Relaxed structures: SbBr3

In SbBr3, one Sb atom in 8 was replaced by Cd, Sn or Pb. All runs used one cell of 32 atoms, in which the atoms and the lattice relaxed.

SbBr3 (R-3), relaxed in r2SCAN+D3(BJ) (VASP):
{"group": "R-3", "cell": {"a": 7.172, "c": 19.159}, "sites": [["Br", "18f", 0.0086, 0.3106, 0.2519], ["Sb", "6c", 0, 0, 0.1773]]}

Cd substituting for Sb in SbBr3 (R-3), 1 in 8, relaxed in r2SCAN+D3(BJ) (VASP):
{"group": "R3", "cell": {"a": 14.025, "c": 19.0}, "sites": [["Br", "9b", 0.0022, 0.8448, 0.0806], ["Br", "9b", 0.0028, 0.3448, 0.7468], ["Br", "9b", 0.0137, 0.6747, 0.5878], ["Br", "9b", 0.1598, 0.0082, 0.2513], ["Br", "9b", 0.16, 0.4883, 0.2526], ["Br", "9b", 0.1654, 0.1637, 0.7509], ["Br", "9b", 0.1667, 0.681, 0.0813], ["Br", "9b", 0.1669, 0.0071, 0.9153], ["Cd", "3a", 0, 0, 0.8311], ["Sb", "3a", 0, 0, 0.1672], ["Sb", "9b", 0.1618, 0.3364, 0.1641], ["Sb", "9b", 0.1665, 0.8205, 0.5032]]}

Cd substituting for Sb in SbBr3 (R-3), 1 in 8, relaxed in PBE+D3(BJ) (VASP):
{"group": "R3", "cell": {"a": 13.851, "c": 19.06}, "sites": [["Br", "9b", 0.0002, 0.3328, 0.4145], ["Br", "9b", 0.0003, 0.6663, 0.2519], ["Br", "9b", 0.0018, 0.1642, 0.2538], ["Br", "9b", 0.0069, 0.8378, 0.0798], ["Br", "9b", 0.1636, 0.4964, 0.2543], ["Br", "9b", 0.1673, 0.1626, 0.7492], ["Br", "9b", 0.1676, 0.6742, 0.079], ["Br", "9b", 0.1701, 0.01, 0.9177], ["Cd", "3a", 0, 0, 0.8328], ["Sb", "3a", 0, 0, 0.1671], ["Sb", "9b", 0.1659, 0.3365, 0.1664], ["Sb", "9b", 0.1674, 0.8281, 0.5001]]}

Sn substituting for Sb in SbBr3 (R-3), 1 in 8, spin-polarized, relaxed in r2SCAN+D3(BJ) (VASP):
{"group": "R3", "cell": {"a": 14.201, "c": 19.097}, "sites": [["Br", "9b", 0.0043, 0.348, 0.7468], ["Br", "9b", 0.0046, 0.8431, 0.7474], ["Br", "9b", 0.0105, 0.8308, 0.082], ["Br", "9b", 0.0139, 0.6749, 0.5853], ["Br", "9b", 0.0155, 0.1841, 0.587], ["Br", "9b", 0.1576, 0.0045, 0.2527], ["Br", "9b", 0.1686, 0.0106, 0.917], ["Br", "9b", 0.1693, 0.6788, 0.0831], ["Sb", "3a", 0, 0, 0.1761], ["Sb", "9b", 0.0005, 0.4981, 0.8248], ["Sb", "9b", 0.1654, 0.8283, 0.5081], ["Sn", "3a", 0, 0, 0.8212]]}

Sn substituting for Sb in SbBr3 (R-3), 1 in 8, spin-polarized, relaxed in PBE+D3(BJ) (VASP):
{"group": "R3", "cell": {"a": 13.978, "c": 19.056}, "sites": [["Br", "9b", 0.0008, 0.1634, 0.2525], ["Br", "9b", 0.0011, 0.6623, 0.2527], ["Br", "9b", 0.004, 0.1731, 0.5861], ["Br", "9b", 0.0048, 0.835, 0.0813], ["Br", "9b", 0.0053, 0.3341, 0.0805], ["Br", "9b", 0.1635, 0.1629, 0.7476], ["Br", "9b", 0.1649, 0.6699, 0.081], ["Br", "9b", 0.1667, 0.0049, 0.9186], ["Sb", "3a", 0, 0, 0.1684], ["Sb", "9b", 0.0001, 0.4987, 0.8317], ["Sb", "9b", 0.1658, 0.8313, 0.5015], ["Sn", "3a", 0, 0, 0.8311]]}

Pb substituting for Sb in SbBr3 (R-3), 1 in 8, relaxed in r2SCAN+D3(BJ) (VASP):
{"group": "R3", "cell": {"a": 14.132, "c": 19.043}, "sites": [["Br", "9b", 0.0043, 0.6696, 0.583], ["Br", "9b", 0.0053, 0.3368, 0.0823], ["Br", "9b", 0.0068, 0.1699, 0.5876], ["Br", "9b", 0.0199, 0.8398, 0.079], ["Br", "9b", 0.1577, 0.0019, 0.2521], ["Br", "9b", 0.1643, 0.4779, 0.5888], ["Br", "9b", 0.1659, 0.6813, 0.4126], ["Br", "9b", 0.1736, 0.6821, 0.0803], ["Pb", "3a", 0, 0, 0.8295], ["Sb", "3a", 0, 0, 0.1726], ["Sb", "9b", 0.0018, 0.5056, 0.1726], ["Sb", "9b", 0.1637, 0.3373, 0.161]]}

Pb substituting for Sb in SbBr3 (R-3), 1 in 8, relaxed in PBE+D3(BJ) (VASP):
{"group": "R3", "cell": {"a": 14.027, "c": 19.042}, "sites": [["Br", "9b", 0.0002, 0.6649, 0.9166], ["Br", "9b", 0.0013, 0.338, 0.0822], ["Br", "9b", 0.0028, 0.1639, 0.2529], ["Br", "9b", 0.0131, 0.8422, 0.0788], ["Br", "9b", 0.1626, 0.477, 0.5899], ["Br", "9b", 0.1631, 0.6781, 0.4133], ["Br", "9b", 0.1665, 0.0024, 0.5868], ["Br", "9b", 0.1704, 0.6775, 0.0786], ["Pb", "3a", 0, 0, 0.8359], ["Sb", "3a", 0, 0, 0.1671], ["Sb", "9b", 0.0031, 0.5045, 0.1673], ["Sb", "9b", 0.165, 0.3361, 0.166]]}
